Relaxed structures: Ga5InN6

In Ga5InN6, one Ga atom in 15 (site 1 of 5) was replaced by Si or Pb. All runs used one cell of 36 atoms, in which the atoms and the lattice relaxed.

Ga5InN6 (P3m1), relaxed in r2SCAN+rVV10:
{"group": "P3m1", "cell": {"a": 3.23, "c": 15.882}, "sites": [["Ga", "1a", 0, 0, 0.1714], ["Ga", "1a", 0, 0, 0.4949], ["Ga", "1b", "1/3", "2/3", 0.0099], ["Ga", "1b", "1/3", "2/3", 0.3332], ["Ga", "1b", "1/3", "2/3", 0.6567], ["In", "1a", 0, 0, 0.8325], ["N", "1a", 0, 0, 0.049], ["N", "1a", 0, 0, 0.3725], ["N", "1a", 0, 0, 0.6958], ["N", "1b", "1/3", "2/3", 0.2108], ["N", "1b", "1/3", "2/3", 0.5342], ["N", "1b", "1/3", "2/3", 0.8891]]}

Si substituting for Ga (site 1 of 5) in Ga5InN6 (P3m1), 1 in 15, relaxed in r2SCAN:
{"group": "P31m", "cell": {"a": 5.584, "c": 15.99}, "sites": [["Ga", "1a", 0, 0, 0.6673], ["Ga", "1a", 0, 0, 0.9892], ["Ga", "2b", "1/3", "2/3", 0.3449], ["Ga", "2b", "1/3", "2/3", 0.6661], ["Ga", "2b", "1/3", "2/3", 0.9898], ["Ga", "3c", 0, 0.3338, 0.8281], ["Ga", "3c", 0, 0.3344, 0.5049], ["In", "3c", 0, 0.3314, 0.1677], ["N", "1a", 0, 0, 0.109], ["N", "1a", 0, 0, 0.4586], ["N", "1a", 0, 0, 0.7882], ["N", "2b", "1/3", "2/3", 0.1104], ["N", "2b", "1/3", "2/3", 0.4664], ["N", "2b", "1/3", "2/3", 0.7873], ["N", "3c", 0, 0.3036, 0.311], ["N", "3c", 0, 0.3315, 0.6259], ["N", "3c", 0, 0.3338, 0.9494], ["Si", "1a", 0, 0, 0.3468]]}

Si substituting for Ga (site 1 of 5) in Ga5InN6 (P3m1), 1 in 15, relaxed in PBE:
{"group": "P31m", "cell": {"a": 5.652, "c": 16.132}, "sites": [["Ga", "1a", 0, 0, 0.6673], ["Ga", "1a", 0, 0, 0.9894], ["Ga", "2b", "1/3", "2/3", 0.3445], ["Ga", "2b", "1/3", "2/3", 0.666], ["Ga", "2b", "1/3", "2/3", 0.9904], ["Ga", "3c", 0, 0.3339, 0.8283], ["Ga", "3c", 0, 0.3344, 0.5045], ["In", "3c", 0, 0.3306, 0.1677], ["N", "1a", 0, 0, 0.1095], ["N", "1a", 0, 0, 0.4577], ["N", "1a", 0, 0, 0.7886], ["N", "2b", "1/3", "2/3", 0.1117], ["N", "2b", "1/3", "2/3", 0.466], ["N", "2b", "1/3", "2/3", 0.7877], ["N", "3c", 0, 0.3027, 0.3099], ["N", "3c", 0, 0.3313, 0.6258], ["N", "3c", 0, 0.334, 0.9502], ["Si", "1a", 0, 0, 0.3458]]}

Si substituting for Ga (site 1 of 5) in Ga5InN6 (P3m1), 1 in 15, relaxed in r2SCAN+rVV10:
{"group": "P31m", "cell": {"a": 5.57, "c": 15.958}, "sites": [["Ga", "1a", 0, 0, 0.6673], ["Ga", "1a", 0, 0, 0.9893], ["Ga", "2b", "1/3", "2/3", 0.3448], ["Ga", "2b", "1/3", "2/3", 0.6661], ["Ga", "2b", "1/3", "2/3", 0.9898], ["Ga", "3c", 0, 0.3338, 0.8281], ["Ga", "3c", 0, 0.3344, 0.5049], ["In", "3c", 0, 0.3315, 0.1679], ["N", "1a", 0, 0, 0.109], ["N", "1a", 0, 0, 0.4587], ["N", "1a", 0, 0, 0.7882], ["N", "2b", "1/3", "2/3", 0.1103], ["N", "2b", "1/3", "2/3", 0.4663], ["N", "2b", "1/3", "2/3", 0.7873], ["N", "3c", 0, 0.3038, 0.3109], ["N", "3c", 0, 0.3315, 0.6258], ["N", "3c", 0, 0.3338, 0.9494], ["Si", "1a", 0, 0, 0.3467]]}

Pb substituting for Ga (site 1 of 5) in Ga5InN6 (P3m1), 1 in 15, spin-polarized, relaxed in r2SCAN:
{"group": "P31m", "cell": {"a": 5.675, "c": 16.041}, "sites": [["Ga", "1a", 0, 0, 0.6674], ["Ga", "1a", 0, 0, 0.9902], ["Ga", "2b", "1/3", "2/3", 0.344], ["Ga", "2b", "1/3", "2/3", 0.67], ["Ga", "2b", "1/3", "2/3", 0.9873], ["Ga", "3c", 0, 0.3318, 0.8288], ["Ga", "3c", 0, 0.3382, 0.5096], ["In", "3c", 0, 0.3398, 0.1626], ["N", "1a", 0, 0, 0.112], ["N", "1a", 0, 0, 0.4798], ["N", "1a", 0, 0, 0.7893], ["N", "2b", "1/3", "2/3", 0.1066], ["N", "2b", "1/3", "2/3", 0.4674], ["N", "2b", "1/3", "2/3", 0.7913], ["N", "3c", 0, 0.3316, 0.9503], ["N", "3c", 0, 0.3365, 0.631], ["N", "3c", 0, 0.3846, 0.2975], ["Pb", "1a", 0, 0, 0.3385]]}

Pb substituting for Ga (site 1 of 5) in Ga5InN6 (P3m1), 1 in 15, spin-polarized, relaxed in PBE:
{"group": "P31m", "cell": {"a": 5.736, "c": 16.226}, "sites": [["Ga", "1a", 0, 0, 0.6674], ["Ga", "1a", 0, 0, 0.9903], ["Ga", "2b", "1/3", "2/3", 0.3435], ["Ga", "2b", "1/3", "2/3", 0.67], ["Ga", "2b", "1/3", "2/3", 0.9876], ["Ga", "3c", 0, 0.3318, 0.8289], ["Ga", "3c", 0, 0.3385, 0.5095], ["In", "3c", 0, 0.3396, 0.1624], ["N", "1a", 0, 0, 0.1121], ["N", "1a", 0, 0, 0.4801], ["N", "1a", 0, 0, 0.7893], ["N", "2b", "1/3", "2/3", 0.1069], ["N", "2b", "1/3", "2/3", 0.4672], ["N", "2b", "1/3", "2/3", 0.7913], ["N", "3c", 0, 0.3317, 0.9504], ["N", "3c", 0, 0.3366, 0.631], ["N", "3c", 0, 0.3817, 0.2972], ["Pb", "1a", 0, 0, 0.3391]]}

Pb substituting for Ga (site 1 of 5) in Ga5InN6 (P3m1), 1 in 15, spin-polarized, relaxed in r2SCAN+rVV10:
{"group": "P31m", "cell": {"a": 5.66, "c": 16.007}, "sites": [["Ga", "1a", 0, 0, 0.6674], ["Ga", "1a", 0, 0, 0.9902], ["Ga", "2b", "1/3", "2/3", 0.3441], ["Ga", "2b", "1/3", "2/3", 0.67], ["Ga", "2b", "1/3", "2/3", 0.9873], ["Ga", "3c", 0, 0.3317, 0.8288], ["Ga", "3c", 0, 0.3382, 0.5095], ["In", "3c", 0, 0.3398, 0.1628], ["N", "1a", 0, 0, 0.112], ["N", "1a", 0, 0, 0.4795], ["N", "1a", 0, 0, 0.7893], ["N", "2b", "1/3", "2/3", 0.1066], ["N", "2b", "1/3", "2/3", 0.4675], ["N", "2b", "1/3", "2/3", 0.7913], ["N", "3c", 0, 0.3315, 0.9503], ["N", "3c", 0, 0.3365, 0.631], ["N", "3c", 0, 0.3849, 0.2975], ["Pb", "1a", 0, 0, 0.3383]]}
